Relaxed structures: TiO

In TiO, one Ti atom in 18 (6-fold site) was replaced by Zr or Bi. All runs used one cell of 36 atoms, in which the atoms and the lattice relaxed.

TiO (P-62m), relaxed in PBE (VASP):
{"group": "P-62m", "cell": {"a": 5.023, "c": 2.876}, "sites": [["O", "3f", 0, 0.3934, 0], ["Ti", "1a", 0, 0, 0], ["Ti", "2d", "1/3", "2/3", 0.5]]}

Zr substituting for Ti (6-fold site) in TiO (P-62m), 1 in 18, relaxed in PBE (VASP):
{"group": "R3", "cell": {"a": 8.737, "c": 17.398}, "sites": [["O", "9b", 0.0708, 0.8693, 0.5], ["O", "9b", 0.0708, 0.8687, 0.6663], ["O", "9b", 0.0712, 0.8694, 0.3334], ["O", "9b", 0.0718, 0.8693, 0.167], ["O", "9b", 0.0721, 0.866, 0.8304], ["O", "9b", 0.0727, 0.8664, 0.0028], ["Ti", "3a", 0, 0, 0.0854], ["Ti", "3a", 0, 0, 0.2503], ["Ti", "3a", 0, 0, 0.4167], ["Ti", "3a", 0, 0, 0.5831], ["Ti", "3a", 0, 0, 0.7479], ["Ti", "9b", 0.0012, 0.6669, 0.0833], ["Ti", "9b", 0.0014, 0.334, 0.1665], ["Ti", "9b", 0.0018, 0.3337, 0.3335], ["Ti", "9b", 0.004, 0.6694, 0.25], ["Zr", "3a", 0, 0, 0.9166]]}

Bi substituting for Ti (6-fold site) in TiO (P-62m), 1 in 18, relaxed in PBE (VASP):
{"group": "R3", "cell": {"a": 8.768, "c": 17.811}, "sites": [["Bi", "3a", 0, 0, 0.9162], ["O", "9b", 0.0708, 0.8701, 0.3334], ["O", "9b", 0.0722, 0.87, 0.5016], ["O", "9b", 0.0728, 0.8688, 0.6645], ["O", "9b", 0.0737, 0.8698, 0.1679], ["O", "9b", 0.0765, 0.8617, 0.8201], ["O", "9b", 0.0797, 0.8636, 0.0123], ["Ti", "3a", 0, 0, 0.0885], ["Ti", "3a", 0, 0, 0.2506], ["Ti", "3a", 0, 0, 0.4178], ["Ti", "3a", 0, 0, 0.583], ["Ti", "3a", 0, 0, 0.7437], ["Ti", "9b", 0.0007, 0.6621, 0.9168], ["Ti", "9b", 0.001, 0.3369, 0.0012], ["Ti", "9b", 0.0013, 0.3336, 0.1654], ["Ti", "9b", 0.0065, 0.6669, 0.0835]]}
